Tetragonal YCuAsO from first principles

This crystal was modelled from YZnAsO (P4/nmm) by replacing Zn by Cu.

Structure relaxed by PBE in the program VASP. Relaxed separately: the machine-learned potential MACE-MPA-0.

Computing times, on virtual CPUs of a shared server
Method | k-points | One run
PBE (VASP) | 9×9×4 | 3.4 min on 1 CPU
MACE-MPA-0 | n/a | under 1 s on 1 CPU
One run is the wall time to compute the 8-atom cell from scratch, at fixed geometry with those k-points, plus any analysis of its bands, orbitals and charges, which differs between methods.

The density of states is a broadened average over interpolated bands, and can be 20% or more from the value at the Fermi level itself.

Tetragonal, P4/nmm (No. 129, origin choice 1), with a = 3.903 Å, c = 8.718 Å
O 2a (0, 0, 0)
Cu 2b (0, 0, 1/2)
As 2c (0, 1/2, 0.329)
Y 2c (1/2, 0, 0.127)

At 0 K, MACE-MPA-0 finds no imaginary vibration in a supercell of 32 atoms.

Property | Method and value
Formation energy (eV/atom) | PBE gives −1.734, MACE-MPA-0 gives −1.780
Volume per atom (Å³) | PBE gives 16.60, MACE-MPA-0 gives 16.16
Bulk modulus (GPa) | MACE-MPA-0 gives 79
Density of states at E_F (states/eV per atom) | PBE gives 0.42

It has no band gap in PBE, and the states at the Fermi level are mainly Cu d and As p.